Relaxed structures: Fe3Pd3Pt2Ni2

Shear strain was applied to Fe3Pd3Pt2Ni2 between [100] and [010]. The strain is the decrease of the right angle between them, in hundredths of a radian. Indices refer to the conventional cell of the ordered crystal (Pm). Only the atoms relaxed in the strained cells.

Fe3Pd3Pt2Ni2 (Pm), +1.8% shear strain between [100] and [010], spin-polarized, relaxed in PBEsol (VASP):
10
Lattice="-1.4489 -0.0131 7.4231 0.0242 2.6927 0 -6.5348 -0.0588 -0.0052" pbc="T T T"
Pd -1.952 1.325 0.706
Pt -4.176 -0.035 1.464
Pd -6.396 1.295 2.376
Fe -2.032 -0.014 2.999
Pd -4.145 1.315 3.869
Fe -6.32 -0.055 4.685
Ni -1.797 1.332 4.989
Fe -3.63 2.659 5.956
Ni -5.591 1.285 6.617
Pt -7.762 2.615 7.137

Fe3Pd3Pt2Ni2 (Pm), +3.6% shear strain between [100] and [010], spin-polarized, relaxed in PBEsol (VASP):
10
Lattice="-1.4489 -0.0262 7.4231 0.0484 2.6927 0 -6.5348 -0.1177 -0.0052" pbc="T T T"
Pd -1.939 1.303 0.707
Pt -4.177 -0.069 1.464
Pd -6.385 1.243 2.377
Fe -2.034 -0.028 2.998
Pd -4.134 1.283 3.87
Fe -6.32 -0.11 4.687
Ni -1.785 1.318 4.986
Fe -3.605 2.624 5.956
Ni -5.577 1.224 6.618
Pt -7.738 2.538 7.135

Fe3Pd3Pt2Ni2 (Pm), +5.4% shear strain between [100] and [010], spin-polarized, relaxed in PBEsol (VASP):
10
Lattice="-1.4489 -0.0393 7.4231 0.0727 2.6927 0.0001 -6.5348 -0.1765 -0.0052" pbc="T T T"
Pd -1.926 1.281 0.707
Pt -4.179 -0.104 1.465
Pd -6.374 1.191 2.38
Fe -2.037 -0.042 2.996
Pd -4.123 1.251 3.871
Fe -6.32 -0.166 4.69
Ni -1.773 1.304 4.982
Fe -3.578 2.59 5.957
Ni -5.562 1.163 6.621
Pt -7.712 2.461 7.131
